Relaxed structures: Ti2NbSn

One point defect at a time was put into Ti2NbSn: Ti vacancy; Nb vacancy; Ti-on-Sn antisite. The perfect cell has 32 atoms. Its lattice was held, and the atoms relaxed.

Ti2NbSn (Fm-3m), relaxed in PBEsol:
{"group": "Fm-3m", "cell": {"a": 6.518}, "sites": [["Nb", "4a", 0, 0, 0], ["Sn", "4b", 0, 0, 0.5], ["Ti", "8c", 0.25, 0.25, 0.25]]}

A neutral Ti vacancy in Ti2NbSn (Fm-3m), 32-atom cell, relaxed in r2SCAN:
{"group": "F-43m", "cell": {"a": 13.149}, "sites": [["Nb", "16e", 0.1218, 0.1218, 0.1218], ["Nb", "16e", 0.1251, 0.1251, 0.6251], ["Sn", "16e", 0.1212, 0.1212, 0.8788], ["Sn", "16e", 0.1258, 0.1258, 0.3742], ["Ti", "4b", 0, 0, 0.5], ["Ti", "4c", 0.25, 0.25, 0.25], ["Ti", "4d", 0.25, 0.25, 0.75], ["Ti", "24f", 0, 0, 0.2546], ["Ti", "24g", 0.0011, 0.25, 0.25]]}

A neutral Ti vacancy in Ti2NbSn (Fm-3m), 32-atom cell, relaxed in PBEsol:
{"group": "F-43m", "cell": {"a": 13.035}, "sites": [["Nb", "16e", 0.1222, 0.1222, 0.1222], ["Nb", "16e", 0.1251, 0.1251, 0.6251], ["Sn", "16e", 0.1202, 0.3798, 0.6202], ["Sn", "16e", 0.1262, 0.1262, 0.3738], ["Ti", "4b", 0, 0, 0.5], ["Ti", "4c", 0.25, 0.25, 0.25], ["Ti", "4d", 0.25, 0.25, 0.75], ["Ti", "24f", 0, 0, 0.2546], ["Ti", "24g", 0.0004, 0.25, 0.25]]}

A neutral Nb vacancy in Ti2NbSn (Fm-3m), 32-atom cell, relaxed in r2SCAN:
{"group": "Fm-3m", "cell": {"a": 13.149}, "sites": [["Nb", "4b", 0, 0, 0.5], ["Nb", "24d", 0, 0.25, 0.25], ["Sn", "8c", 0.25, 0.25, 0.25], ["Sn", "24e", 0, 0, 0.2522], ["Ti", "32f", 0.1232, 0.1232, 0.1232], ["Ti", "32f", 0.1254, 0.1254, 0.3746]]}

A neutral Nb vacancy in Ti2NbSn (Fm-3m), 32-atom cell, relaxed in PBEsol:
{"group": "Fm-3m", "cell": {"a": 13.035}, "sites": [["Nb", "4b", 0, 0, 0.5], ["Nb", "24d", 0, 0.25, 0.25], ["Sn", "8c", 0.25, 0.25, 0.25], ["Sn", "24e", 0, 0, 0.2527], ["Ti", "32f", 0.1229, 0.1229, 0.1229], ["Ti", "32f", 0.1254, 0.1254, 0.3746]]}

A neutral Ti-on-Sn antisite in Ti2NbSn (Fm-3m), 32-atom cell, relaxed in r2SCAN:
{"group": "Fm-3m", "cell": {"a": 13.149}, "sites": [["Nb", "8c", 0.25, 0.25, 0.25], ["Nb", "24e", 0, 0, 0.2492], ["Sn", "4a", 0, 0, 0], ["Sn", "24d", 0, 0.25, 0.25], ["Ti", "4b", 0, 0, 0.5], ["Ti", "32f", 0.1226, 0.1226, 0.3774], ["Ti", "32f", 0.1254, 0.1254, 0.1254]]}

A neutral Ti-on-Sn antisite in Ti2NbSn (Fm-3m), 32-atom cell, relaxed in PBEsol:
{"group": "Fm-3m", "cell": {"a": 13.035}, "sites": [["Nb", "8c", 0.25, 0.25, 0.25], ["Nb", "24e", 0, 0, 0.2486], ["Sn", "4a", 0, 0, 0], ["Sn", "24d", 0, 0.25, 0.25], ["Ti", "4b", 0, 0, 0.5], ["Ti", "32f", 0.1223, 0.1223, 0.3777], ["Ti", "32f", 0.1255, 0.1255, 0.1255]]}
